Relaxed structures: Hf2Zr2N3

A uniaxial stress strained Hf2Zr2N3 along [0001]. Positive strain is tensile. Indices refer to the conventional cell of the ordered crystal (R3m). The atoms and the rest of the lattice relaxed, so that the only stress is the imposed one.

Hf2Zr2N3 (R3m), relaxed in r2SCAN (VASP):
{"group": "R3m", "cell": {"a": 3.207, "c": 31.835}, "sites": [["Hf", "3a", 0, 0, 0.3744], ["Hf", "3a", 0, 0, 0.6264], ["N", "3a", 0, 0, 0.0839], ["N", "3a", 0, 0, 0.4996], ["N", "3a", 0, 0, 0.9982], ["Zr", "3a", 0, 0, 0.2091], ["Zr", "3a", 0, 0, 0.7935]]}

Hf2Zr2N3 (R3m), -1.6% uniaxial strain along [0001], relaxed in r2SCAN (VASP):
{"group": "R3m", "cell": {"a": 3.22, "c": 31.325}, "sites": [["Hf", "3a", 0, 0, 0.3744], ["Hf", "3a", 0, 0, 0.6263], ["N", "3a", 0, 0, 0.084], ["N", "3a", 0, 0, 0.4999], ["N", "3a", 0, 0, 0.9979], ["Zr", "3a", 0, 0, 0.209], ["Zr", "3a", 0, 0, 0.7935]]}

Hf2Zr2N3 (R3m), -1.6% uniaxial strain along [0001], relaxed in PBEsol (VASP):
{"group": "R3m", "cell": {"a": 3.199, "c": 31.095}, "sites": [["Hf", "3a", 0, 0, 0.3738], ["Hf", "3a", 0, 0, 0.6256], ["N", "3a", 0, 0, 0.0021], ["N", "3a", 0, 0, 0.4994], ["N", "3a", 0, 0, 0.9163], ["Zr", "3a", 0, 0, 0.2064], ["Zr", "3a", 0, 0, 0.7914]]}

Hf2Zr2N3 (R3m), -0.8% uniaxial strain along [0001], relaxed in r2SCAN (VASP):
{"group": "R3m", "cell": {"a": 3.213, "c": 31.579}, "sites": [["Hf", "3a", 0, 0, 0.3737], ["Hf", "3a", 0, 0, 0.6256], ["N", "3a", 0, 0, 0.0019], ["N", "3a", 0, 0, 0.5002], ["N", "3a", 0, 0, 0.9161], ["Zr", "3a", 0, 0, 0.2065], ["Zr", "3a", 0, 0, 0.7909]]}

Hf2Zr2N3 (R3m), -0.8% uniaxial strain along [0001], relaxed in PBEsol (VASP):
{"group": "R3m", "cell": {"a": 3.192, "c": 31.347}, "sites": [["Hf", "3a", 0, 0, 0.3738], ["Hf", "3a", 0, 0, 0.6256], ["N", "3a", 0, 0, 0.002], ["N", "3a", 0, 0, 0.4995], ["N", "3a", 0, 0, 0.9163], ["Zr", "3a", 0, 0, 0.2064], ["Zr", "3a", 0, 0, 0.7914]]}

Hf2Zr2N3 (R3m), +0.8% uniaxial strain along [0001], relaxed in r2SCAN (VASP):
{"group": "R3m", "cell": {"a": 3.2, "c": 32.089}, "sites": [["Hf", "3a", 0, 0, 0.3744], ["Hf", "3a", 0, 0, 0.6265], ["N", "3a", 0, 0, 0.0839], ["N", "3a", 0, 0, 0.4995], ["N", "3a", 0, 0, 0.9983], ["Zr", "3a", 0, 0, 0.2091], ["Zr", "3a", 0, 0, 0.7934]]}

Hf2Zr2N3 (R3m), +0.8% uniaxial strain along [0001], relaxed in PBEsol (VASP):
{"group": "R3m", "cell": {"a": 3.179, "c": 31.853}, "sites": [["Hf", "3a", 0, 0, 0.3736], ["Hf", "3a", 0, 0, 0.6256], ["N", "3a", 0, 0, 0.0017], ["N", "3a", 0, 0, 0.4998], ["N", "3a", 0, 0, 0.9164], ["Zr", "3a", 0, 0, 0.2065], ["Zr", "3a", 0, 0, 0.7915]]}

Hf2Zr2N3 (R3m), +1.6% uniaxial strain along [0001], relaxed in r2SCAN (VASP):
{"group": "R3m", "cell": {"a": 3.195, "c": 32.343}, "sites": [["Hf", "3a", 0, 0, 0.3744], ["Hf", "3a", 0, 0, 0.6266], ["N", "3a", 0, 0, 0.0839], ["N", "3a", 0, 0, 0.4993], ["N", "3a", 0, 0, 0.9984], ["Zr", "3a", 0, 0, 0.209], ["Zr", "3a", 0, 0, 0.7934]]}

Hf2Zr2N3 (R3m), +1.6% uniaxial strain along [0001], relaxed in PBEsol (VASP):
{"group": "R3m", "cell": {"a": 3.173, "c": 32.106}, "sites": [["Hf", "3a", 0, 0, 0.3734], ["Hf", "3a", 0, 0, 0.6256], ["N", "3a", 0, 0, 0.0016], ["N", "3a", 0, 0, 0.4999], ["N", "3a", 0, 0, 0.9164], ["Zr", "3a", 0, 0, 0.2065], ["Zr", "3a", 0, 0, 0.7916]]}

Hf2Zr2N3 (R3m), +1.6% uniaxial strain along [0001], other dimensions held, relaxed in r2SCAN (VASP):
{"group": "R3m", "cell": {"a": 3.207, "c": 32.343}, "sites": [["Hf", "3a", 0, 0, 0.3732], ["Hf", "3a", 0, 0, 0.6255], ["N", "3a", 0, 0, 0.0016], ["N", "3a", 0, 0, 0.5007], ["N", "3a", 0, 0, 0.9161], ["Zr", "3a", 0, 0, 0.2066], ["Zr", "3a", 0, 0, 0.7911]]}

Hf2Zr2N3 (R3m), +1.6% uniaxial strain along [0001], other dimensions held, relaxed in PBEsol (VASP):
{"group": "R3m", "cell": {"a": 3.185, "c": 32.106}, "sites": [["Hf", "3a", 0, 0, 0.3745], ["Hf", "3a", 0, 0, 0.6267], ["N", "3a", 0, 0, 0.0836], ["N", "3a", 0, 0, 0.5], ["N", "3a", 0, 0, 0.9984], ["Zr", "3a", 0, 0, 0.2083], ["Zr", "3a", 0, 0, 0.7935]]}
